Ir2PdLi3 (Cmmm)

Ir2PdLi3 was modelled from Ir2AuZn3 (Cmmm) by replacing Au by Pd, then replacing Zn by Li.

Method
r2SCAN: meta-GGA DFT (our DFT code), gave the structure
HSE06: hybrid DFT (our DFT code), relaxed for itself
PBEsol: plane-wave DFT (our DFT code), relaxed for itself
RPA@r2SCAN: random-phase approximation (VASP), at the r2SCAN geometry

Computing times, on virtual CPUs of a shared AMD EPYC server
Method | k-points | One run
r2SCAN (our DFT code) | 9×9×11 | 45 s on 1 CPU
r2SCAN (VASP) | 9×9×11 | not given
PBEsol (our DFT code) | 9×9×11 | 33 s on 1 CPU
r2SCAN+rVV10 (VASP) | 9×9×11 | not given
MS0 (VASP) | 9×9×11 | not given
HSE06 (our DFT code) | 7×7×9 | 48 s on 4 CPUs
RPA@r2SCAN (VASP) | n/a | not given
One run is the wall time to compute the 6-atom cell from scratch, at fixed geometry with those k-points, plus any analysis of its bands, orbitals and charges, which differs between methods. The RPA's time for a cell covers about twenty starts of its program, on the primitive cell and several k-meshes, which count as one run.

A machine-learned potential finds that this structure, once disturbed, distorts and gains at least 106 meV per atom. The RPA's numerical error is about 5 meV per atom in a crystal with a clear gap and 15 in one without, or at times three times that, so it doesn't resolve smaller differences. HSE06 tends to make a metal's bands too wide and its moments too large, so a GGA is often nearer to measurement. The density of states is a broadened average over interpolated bands, and can be 20% or more from the value at the Fermi level itself.

Structure
Orthorhombic, Cmmm (No. 65), with a = 4.228 Å, b = 12.726 Å, c = 2.775 Å
Li 2c (0, 1/2, 1/2), 4j (0, 0.1536, 1/2)
Ir 4i (0, 0.3143, 0)
Pd 2a (0, 0, 0)

Properties
Formation energy (eV/atom): r2SCAN gives 0.001, HSE06 gives 0.003, PBEsol gives 0.052, RPA@r2SCAN gives 0.034
Volume per atom (Å³): r2SCAN gives 12.44, HSE06 gives 12.31, PBEsol gives 12.26
Density of states at E_F (states/eV per atom): r2SCAN gives 0.76, HSE06 gives 0.56, PBEsol gives 0.79
Highest phonon at Γ (cm⁻¹): r2SCAN gives 527, HSE06 gives 515, PBEsol gives 540

It has no band gap in r2SCAN, and the states at the Fermi level are mainly Ir d. It has none in HSE06 either.

Stability
At 0 K, r2SCAN finds no imaginary vibration at the zone centre, though PBEsol finds it unstable against strain.